Relaxed structures: Ge2STe

Hydrostatic pressure was applied to Ge2STe. The atoms and the lattice relaxed at each pressure.

Ge2STe (R3m), relaxed in r2SCAN+rVV10 (our DFT code):
{"group": "R3m", "cell": {"a": 3.977, "c": 20.77}, "sites": [["Ge", "3a", 0, 0, 0.0035], ["Ge", "3a", 0, 0, 0.4885], ["S", "3a", 0, 0, 0.7668], ["Te", "3a", 0, 0, 0.2622]]}

Ge2STe (R3m), relaxed in rVV10 (our DFT code):
{"group": "R3m", "cell": {"a": 4.068, "c": 21.33}, "sites": [["Ge", "3a", 0, 0, 0.5123], ["Ge", "3a", 0, 0, 0.9962], ["S", "3a", 0, 0, 0.2336], ["Te", "3a", 0, 0, 0.737]]}

Ge2STe (R3m), relaxed in LDA (GPAW):
{"group": "R3m", "cell": {"a": 3.94, "c": 19.556}, "sites": [["Ge", "3a", 0, 0, 0.5095], ["Ge", "3a", 0, 0, 0.9916], ["S", "3a", 0, 0, 0.2378], ["Te", "3a", 0, 0, 0.7402]]}

Ge2STe (R3m), at 2 GPa, relaxed in r2SCAN+rVV10 (our DFT code):
{"group": "R3m", "cell": {"a": 3.95, "c": 20.068}, "sites": [["Ge", "3a", 0, 0, 0.0057], ["Ge", "3a", 0, 0, 0.4894], ["S", "3a", 0, 0, 0.7648], ["Te", "3a", 0, 0, 0.2611]]}

Ge2STe (R3m), at 2 GPa, relaxed in rVV10 (our DFT code):
{"group": "R3m", "cell": {"a": 4.034, "c": 20.619}, "sites": [["Ge", "3a", 0, 0, 0.0057], ["Ge", "3a", 0, 0, 0.4889], ["S", "3a", 0, 0, 0.7647], ["Te", "3a", 0, 0, 0.2617]]}

Ge2STe (R3m), at 2 GPa, relaxed in LDA (GPAW):
{"group": "R3m", "cell": {"a": 3.907, "c": 19.183}, "sites": [["Ge", "3a", 0, 0, 0.0099], ["Ge", "3a", 0, 0, 0.4913], ["S", "3a", 0, 0, 0.7609], ["Te", "3a", 0, 0, 0.2589]]}

Ge2STe (R3m), at 4 GPa, relaxed in r2SCAN+rVV10 (our DFT code):
{"group": "R3m", "cell": {"a": 3.923, "c": 19.612}, "sites": [["Ge", "3a", 0, 0, 0.0203], ["Ge", "3a", 0, 0, 0.5033], ["S", "3a", 0, 0, 0.7471], ["Te", "3a", 0, 0, 0.2503]]}

Ge2STe (R3m), at 4 GPa, relaxed in rVV10 (our DFT code):
{"group": "R3m", "cell": {"a": 4.003, "c": 20.129}, "sites": [["Ge", "3a", 0, 0, 0.0206], ["Ge", "3a", 0, 0, 0.5033], ["S", "3a", 0, 0, 0.7472], ["Te", "3a", 0, 0, 0.2499]]}

Ge2STe (R3m), at 4 GPa, relaxed in LDA (GPAW):
{"group": "R3m", "cell": {"a": 3.883, "c": 18.872}, "sites": [["Ge", "3a", 0, 0, 0.0181], ["Ge", "3a", 0, 0, 0.4988], ["S", "3a", 0, 0, 0.7514], ["Te", "3a", 0, 0, 0.2527]]}

Ge2STe (R3m), at 6 GPa, relaxed in r2SCAN+rVV10 (our DFT code):
{"group": "R3m", "cell": {"a": 3.898, "c": 19.262}, "sites": [["Ge", "3a", 0, 0, 0.5091], ["Ge", "3a", 0, 0, 0.9914], ["S", "3a", 0, 0, 0.2379], ["Te", "3a", 0, 0, 0.7406]]}

Ge2STe (R3m), at 6 GPa, relaxed in rVV10 (our DFT code):
{"group": "R3m", "cell": {"a": 3.974, "c": 19.75}, "sites": [["Ge", "3a", 0, 0, 0.5093], ["Ge", "3a", 0, 0, 0.9915], ["S", "3a", 0, 0, 0.2379], ["Te", "3a", 0, 0, 0.7403]]}

Ge2STe (R3m), at 6 GPa, relaxed in LDA (SIESTA):
{"group": "R3m", "cell": {"a": 3.886, "c": 18.781}, "sites": [["Ge", "3a", 0, 0, 0.5066], ["Ge", "3a", 0, 0, 0.9863], ["S", "3a", 0, 0, 0.2427], ["Te", "3a", 0, 0, 0.7433]]}
